Relaxed structures: LuScO2Br2

Biaxial strain was applied to LuScO2Br2 in the (001) plane. Positive strain is tensile. The atoms and the rest of the lattice relaxed, so that the only stress is the imposed one.

LuScO2Br2 (P4mm), -1.2% biaxial strain in the (001) plane, relaxed in PBE+D3(BJ) (VASP):
{"group": "P4mm", "cell": {"a": 3.625, "c": 8.361}, "sites": [["Br", "1a", 0, 0, 0.6703], ["Br", "1b", 0.5, 0.5, 0.3266], ["Lu", "1b", 0.5, 0.5, 0.8674], ["O", "2c", 0, 0.5, 0.0043], ["Sc", "1a", 0, 0, 0.1271]]}

LuScO2Br2 (P4mm), -2.4% biaxial strain in the (001) plane, relaxed in PBE+D3(BJ) (VASP):
{"group": "P4mm", "cell": {"a": 3.581, "c": 8.442}, "sites": [["Br", "1a", 0, 0, 0.6703], ["Br", "1b", 0.5, 0.5, 0.3259], ["Lu", "1b", 0.5, 0.5, 0.8669], ["O", "2c", 0, 0.5, 0.0044], ["Sc", "1a", 0, 0, 0.128]]}

LuScO2Br2 (P4mm), -3.6% biaxial strain in the (001) plane, relaxed in PBE+D3(BJ) (VASP):
{"group": "P4mm", "cell": {"a": 3.537, "c": 8.526}, "sites": [["Br", "1a", 0, 0, 0.6703], ["Br", "1b", 0.5, 0.5, 0.3251], ["Lu", "1b", 0.5, 0.5, 0.8666], ["O", "2c", 0, 0.5, 0.0046], ["Sc", "1a", 0, 0, 0.1288]]}

LuScO2Br2 (P4mm), -3.6% biaxial strain in the (001) plane, other dimensions held, relaxed in PBE+D3(BJ) (VASP):
{"group": "P4mm", "cell": {"a": 3.537, "c": 8.271}, "sites": [["Br", "1a", 0, 0, 0.6635], ["Br", "1b", 0.5, 0.5, 0.3322], ["Lu", "1b", 0.5, 0.5, 0.8627], ["O", "2c", 0, 0.5, 0.0047], ["Sc", "1a", 0, 0, 0.1322]]}
